Relaxed structures: YSc4N5

One point defect at a time was put into YSc4N5: N vacancy (next to 4 Sc and 2 Y); Y vacancy. The perfect cell has 40 atoms. Its lattice was held, and the atoms relaxed.

A neutral N vacancy (next to 4 Sc and 2 Y) in YSc4N5 (I4/m), 40-atom cell, spin-polarized, relaxed in PBEsol (Quantum ESPRESSO):
{"group": "I4/m", "cell": {"a": 10.167, "c": 9.131}, "sites": [["N", "2b", 0, 0, 0.5], ["N", "4d", 0, 0.5, 0.25], ["N", "8h", 0.1025, 0.7075, 0], ["N", "8h", 0.1029, 0.7066, 0.5], ["N", "16i", 0.102, 0.2054, 0.2485], ["Sc", "8h", 0.1003, 0.2005, 0.5], ["Sc", "8h", 0.1082, 0.2117, 0], ["Sc", "16i", 0.0999, 0.7015, 0.2477], ["Y", "4c", 0, 0.5, 0], ["Y", "4e", 0, 0, 0.2496]]}

A neutral Y vacancy in YSc4N5 (I4/m), 40-atom cell, spin-polarized, relaxed in PBEsol (Quantum ESPRESSO):
{"group": "I4/m", "cell": {"a": 10.167, "c": 9.131}, "sites": [["N", "4c", 0, 0.5, 0], ["N", "4e", 0, 0, 0.2558], ["N", "8h", 0.1029, 0.2058, 0.5], ["N", "8h", 0.1081, 0.2157, 0], ["N", "16i", 0.1002, 0.7085, 0.2475], ["Sc", "8h", 0.0983, 0.7022, 0.5], ["Sc", "8h", 0.1007, 0.7075, 0], ["Sc", "16i", 0.0996, 0.1969, 0.2419], ["Y", "2b", 0, 0, 0.5], ["Y", "4d", 0, 0.5, 0.25]]}
